Relaxed structures: Zr2NbN3

Films of Zr2NbN3 with (10-10) faces were cut to different thicknesses. Each has the bulk's composition, and bare surfaces. Indices refer to the conventional cell of the ordered crystal (P-3m1). On the cubic axes of the simpler crystal in which Zr and Nb aren't told apart, (10-10) is of the type {211}. The in-plane lattice was held at the bulk's, and all atoms relaxed.

The (10-10) surface of Zr2NbN3 (P-3m1), 5.5 Å film, relaxed in PBEsol (VASP):
12
Lattice="3.1832 0 0 0 7.7502 0 0 0 17.5945" pbc="T T F"
Zr 0 2.473 6.68
N 0 6.802 6.652
N 1.592 3.755 7.383
Nb 1.592 7.59 7.456
Zr 0 5.128 8.174
N 0 1.288 8.386
N 1.592 6.463 9.209
Zr 1.592 2.622 9.42
Nb 0 0.161 10.138
N 0 3.995 10.212
N 1.592 0.948 10.942
Zr 1.592 5.277 10.915

The (10-10) surface of Zr2NbN3 (P-3m1), 8.3 Å film, relaxed in PBEsol (VASP):
18
Lattice="3.1832 0 0 0 7.7502 0 0 0 20.3513" pbc="T T F"
Zr 0 2.487 6.682
N 0 6.718 6.714
N 1.592 3.805 7.368
Nb 1.592 7.603 7.425
Zr 0 5.103 8.244
N 0 1.244 8.37
N 1.592 6.493 9.208
Zr 1.592 2.537 9.323
Nb 0 0 10.176
N 0 3.875 10.176
Zr 1.592 5.214 11.029
N 1.592 1.257 11.143
N 0 6.506 11.982
Zr 0 2.647 12.107
Nb 1.592 0.147 12.926
N 1.592 3.945 12.983
N 0 1.032 13.637
Zr 0 5.263 13.669

The (10-10) surface of Zr2NbN3 (P-3m1), 11.0 Å film, relaxed in PBEsol (VASP):
24
Lattice="3.1832 0 0 0 7.7502 0 0 0 23.108" pbc="T T F"
Zr 0 2.516 6.668
N 0 6.71 6.702
N 1.592 3.821 7.365
Nb 1.592 7.581 7.435
N 0 1.279 8.313
Zr 0 5.122 8.256
Zr 1.592 2.545 9.311
N 1.592 6.497 9.252
Nb 0 0.076 10.091
N 0 3.89 10.177
N 1.592 1.195 11.148
Zr 1.592 5.228 11.101
Zr 0 2.522 12.007
N 0 6.556 11.96
N 1.592 3.86 12.931
Nb 1.592 7.674 13.017
Zr 0 5.205 13.797
N 0 1.254 13.856
N 1.592 6.471 14.795
Zr 1.592 2.628 14.852
Nb 0 0.169 15.673
N 0 3.929 15.743
N 1.592 1.04 16.406
Zr 1.592 5.234 16.44
